Relaxed structures: PtAu7

One point defect at a time was put into PtAu7: Au vacancy (next to 12 Au); Au interstitial. The perfect cell has 32 atoms. Its lattice was held, and the atoms relaxed.

PtAu7 (Fm-3m), relaxed in r2SCAN:
{"group": "Fm-3m", "cell": {"a": 8.195}, "sites": [["Au", "4b", 0, 0, 0.5], ["Au", "24d", 0, 0.25, 0.25], ["Pt", "4a", 0, 0, 0]]}

PtAu7 (Fm-3m), relaxed in PBEsol:
{"group": "Fm-3m", "cell": {"a": 8.116}, "sites": [["Au", "4b", 0, 0, 0.5], ["Au", "24d", 0, 0.25, 0.25], ["Pt", "4a", 0, 0, 0]]}

PtAu7 (Fm-3m), relaxed in r2SCAN+SOC:
{"group": "Fm-3m", "cell": {"a": 8.17}, "sites": [["Au", "4b", 0, 0, 0.5], ["Au", "24d", 0, 0.25, 0.25], ["Pt", "4a", 0, 0, 0]]}

A neutral Au vacancy (next to 12 Au) in PtAu7 (Fm-3m), 32-atom cell, relaxed in r2SCAN:
{"group": "Pm-3m", "cell": {"a": 8.195}, "sites": [["Au", "3d", 0, 0, 0.5], ["Au", "12i", 0, 0.2509, 0.2509], ["Au", "12j", 0.2548, 0.2548, 0.5], ["Pt", "1a", 0, 0, 0], ["Pt", "3c", 0, 0.5, 0.5]]}

A neutral Au vacancy (next to 12 Au) in PtAu7 (Fm-3m), 32-atom cell, relaxed in PBEsol:
{"group": "Pm-3m", "cell": {"a": 8.116}, "sites": [["Au", "3d", 0, 0, 0.5], ["Au", "12i", 0, 0.251, 0.251], ["Au", "12j", 0.2546, 0.2546, 0.5], ["Pt", "1a", 0, 0, 0], ["Pt", "3c", 0, 0.5, 0.5]]}

A neutral Au vacancy (next to 12 Au) in PtAu7 (Fm-3m), 32-atom cell, relaxed in r2SCAN+SOC:
{"group": "Pm-3m", "cell": {"a": 8.17}, "sites": [["Au", "3d", 0, 0, 0.5], ["Au", "12i", 0, 0.251, 0.251], ["Au", "12j", 0.2548, 0.2548, 0.5], ["Pt", "1a", 0, 0, 0], ["Pt", "3c", 0, 0.5, 0.5]]}

A neutral Au interstitial in PtAu7 (Fm-3m), 32-atom cell, relaxed in r2SCAN:
{"group": "P4mm", "cell": {"a": 8.195, "c": 8.195}, "sites": [["Au", "1a", 0, 0, 0.507], ["Au", "1b", 0.5, 0.5, 0.2354], ["Au", "1b", 0.5, 0.5, 0.5501], ["Au", "2c", 0, 0.5, 0.9852], ["Au", "4d", 0.2522, 0.2522, 0.4973], ["Au", "4d", 0.2578, 0.2578, 0.0049], ["Au", "4e", 0, 0.232, 0.2463], ["Au", "4e", 0, 0.2427, 0.7524], ["Au", "4f", 0.1897, 0.5, 0.2574], ["Au", "4f", 0.2329, 0.5, 0.7478], ["Pt", "1a", 0, 0, 0.9913], ["Pt", "1b", 0.5, 0.5, 0.9299], ["Pt", "2c", 0, 0.5, 0.5209]]}

A neutral Au interstitial in PtAu7 (Fm-3m), 32-atom cell, relaxed in PBEsol:
{"group": "P4mm", "cell": {"a": 8.116, "c": 8.116}, "sites": [["Au", "1a", 0, 0, 0.5073], ["Au", "1b", 0.5, 0.5, 0.2356], ["Au", "1b", 0.5, 0.5, 0.5498], ["Au", "2c", 0, 0.5, 0.9853], ["Au", "4d", 0.2521, 0.2521, 0.4976], ["Au", "4d", 0.2568, 0.2568, 0.0046], ["Au", "4e", 0, 0.2325, 0.2476], ["Au", "4e", 0, 0.243, 0.7523], ["Au", "4f", 0.1905, 0.5, 0.2563], ["Au", "4f", 0.2331, 0.5, 0.7478], ["Pt", "1a", 0, 0, 0.9924], ["Pt", "1b", 0.5, 0.5, 0.9306], ["Pt", "2c", 0, 0.5, 0.5196]]}

A neutral Au interstitial in PtAu7 (Fm-3m), 32-atom cell, relaxed in r2SCAN+SOC:
{"group": "P4mm", "cell": {"a": 8.17, "c": 8.17}, "sites": [["Au", "1a", 0, 0, 0.5071], ["Au", "1b", 0.5, 0.5, 0.2365], ["Au", "1b", 0.5, 0.5, 0.5508], ["Au", "2c", 0, 0.5, 0.985], ["Au", "4d", 0.2524, 0.2524, 0.4974], ["Au", "4d", 0.257, 0.257, 0.0046], ["Au", "4e", 0, 0.2321, 0.2469], ["Au", "4e", 0, 0.2427, 0.7521], ["Au", "4f", 0.1898, 0.5, 0.2565], ["Au", "4f", 0.2328, 0.5, 0.7481], ["Pt", "1a", 0, 0, 0.9916], ["Pt", "1b", 0.5, 0.5, 0.9307], ["Pt", "2c", 0, 0.5, 0.5203]]}
